Relaxed structures: Cr7Ir

In Cr7Ir, every Cr atom was replaced by Mn or Ta. Each began in the structure of Cr7Ir, and the atoms and the lattice relaxed within its symmetry.

Cr7Ir (I4/mmm), spin-polarized, relaxed in r2SCAN+rVV10 (our DFT code) (doubtful):
{"group": "I4/mmm", "cell": {"a": 4.158, "c": 12.083}, "sites": [["Cr", "2a", 0, 0, 0], ["Cr", "4e", 0, 0, 0.2503], ["Cr", "8g", 0, 0.5, 0.1303], ["Ir", "2b", 0, 0, 0.5]]}

Cr7Ir (I4/mmm), spin-polarized, relaxed in mBEEF (VASP) (doubtful):
{"group": "I4/mmm", "cell": {"a": 4.151, "c": 12.101}, "sites": [["Cr", "2a", 0, 0, 0], ["Cr", "4e", 0, 0, 0.2508], ["Cr", "8g", 0, 0.5, 0.1302], ["Ir", "2b", 0, 0, 0.5]]}

Mn7Ir (I4/mmm), spin-polarized, relaxed in PBEsol (our DFT code) (doubtful):
{"group": "I4/mmm", "cell": {"a": 3.585, "c": 14.01}, "sites": [["Ir", "2b", 0, 0, 0.5], ["Mn", "2a", 0, 0, 0], ["Mn", "4e", 0, 0, 0.2475], ["Mn", "8g", 0, 0.5, 0.1306]]}

Ta7Ir (I4/mmm), relaxed in PBEsol (our DFT code):
{"group": "I4/mmm", "cell": {"a": 4.571, "c": 13.036}, "sites": [["Ir", "2b", 0, 0, 0.5], ["Ta", "2a", 0, 0, 0], ["Ta", "4e", 0, 0, 0.2468], ["Ta", "8g", 0, 0.5, 0.1234]]}

Ta7Ir (I4/mmm), relaxed in r2SCAN+rVV10 (our DFT code):
{"group": "I4/mmm", "cell": {"a": 4.584, "c": 13.08}, "sites": [["Ir", "2b", 0, 0, 0.5], ["Ta", "2a", 0, 0, 0], ["Ta", "4e", 0, 0, 0.2465], ["Ta", "8g", 0, 0.5, 0.1231]]}

Ta7Ir (I4/mmm), relaxed in mBEEF (VASP):
{"group": "I4/mmm", "cell": {"a": 4.54, "c": 12.947}, "sites": [["Ir", "2b", 0, 0, 0.5], ["Ta", "2a", 0, 0, 0], ["Ta", "4e", 0, 0, 0.2466], ["Ta", "8g", 0, 0.5, 0.1236]]}

Ta7Ir (I4/mmm), relaxed in HSE06 (our DFT code):
{"group": "I4/mmm", "cell": {"a": 4.582, "c": 13.209}, "sites": [["Ir", "2b", 0, 0, 0.5], ["Ta", "2a", 0, 0, 0], ["Ta", "4e", 0, 0, 0.2458], ["Ta", "8g", 0, 0.5, 0.1225]]}

Ta7Ir (I4/mmm), relaxed in HSE03 (our DFT code):
{"group": "I4/mmm", "cell": {"a": 4.586, "c": 13.192}, "sites": [["Ir", "2b", 0, 0, 0.5], ["Ta", "2a", 0, 0, 0], ["Ta", "4e", 0, 0, 0.2459], ["Ta", "8g", 0, 0.5, 0.1227]]}
